Crystal record: C12H10N2Te2 (P1)

C12H10N2Te2 was modelled from C12H10N2Se2 (P1) by replacing Se by Te. The last HSE06+D3 run on this cell left a force of 0.07 eV/Å, so it isn't at rest in the electronic state that this run found.

How was it computed?
VASP relaxed the cell in HSE06+D3, with PBE PAW potentials (H, C, N, Te_GW), a 520 eV cutoff, Gaussian smearing of 0.02 eV, 25% exact exchange screened at 0.2 1/Å, and energies, forces and stresses corrected to twice the k-points along each axis by r2SCAN's change. A copy was also relaxed with r2SCAN+D4 (our DFT code).

Computing times, on virtual CPUs of a shared AMD EPYC server
Method | k-points | One run
HSE06+D3 (VASP) | 3×3×2 | not given
r2SCAN+D3(BJ) (our DFT code) | 4×4×3 | 95 s on 1 CPU
r2SCAN+D4 (our DFT code) | 4×4×3 | 55 s on 1 CPU
mTASK (VASP) | 4×4×3 | not given
B3LYP (our DFT code) | 3×2×2 | 79 s on 1 CPU
One run is the wall time to compute the 26-atom cell from scratch, at fixed geometry with those k-points, plus any analysis of its bands, orbitals and charges, which differs between methods. Semilocal runs correct the energies, forces and stresses of HSE06+D3 (VASP) for a coarse k-mesh, and a single run's time leaves them out.

Spin-orbit coupling is left out of the properties listed below, though the crystal holds Te. The formation energy's elemental references include diamond-cubic C. HSE06+D3 (VASP): In tests on layered crystals, this functional mostly had a layer's own lattice within 1%, but put the layers 2 to 3% too far apart. The HSE06+D3 k-mesh is coarse, which can put its gap about 0.05 eV off.

What does the calculation predict?
Property | HSE06+D3 | r2SCAN+D4
Band gap (eV) | 2.52 | 1.82
Formation energy (eV/atom) | n/a | 0.057
Volume per atom (Å³) | 12.16 | 11.85
Mean static permittivity | n/a | 4.0

In HSE06+D3 the gap is nearly direct; the conduction edge is mainly Te p. The machine-learned potential MACE-MPA-0+D3(BJ) has no result, as it relaxes the crystal to another structure.

What is known of its stability?
At 0 K, rVV10 in our DFT code finds no imaginary vibration at the zone centre. In r2SCAN+D3(BJ) it is unstable against its elements.

Where are the atoms?
The crystal is triclinic (P1). Its primitive cell in extended XYZ format, in Å:
26
Lattice="5.3364 0.1131 -0.0352 -1.447 6.9973 -0.0456 -0.367 -2.7849 8.4535" pbc="T T T"
H 4.262 -1.039 6.002
H 3.331 0.404 5.697
H 0.733 4.544 5.707
H 1.063 5.494 4.252
H 1.25 -0.988 5.413
H 2.334 1.412 3.774
H 1.381 2.851 3.559
H -0.936 2.716 4.172
H 3.112 3.226 5.266
H 3.433 4.278 3.872
C 3.961 1.475 0.066
C 3.658 1.532 1.429
C 2.691 2.392 1.939
C 2.028 3.192 1.002
C 1.977 0.36 8.076
C 2.96 -0.503 7.582
C 3.265 -0.602 6.119
C 2.242 -1.439 5.353
C 2.38 2.441 3.403
C 3.394 3.242 4.212
C 1.234 1.167 7.173
C 0.98 4.048 1.429
N 0.617 1.798 6.424
N 0.113 4.732 1.77
Te -1.749 4.076 8.208
Te 4.835 0.103 2.414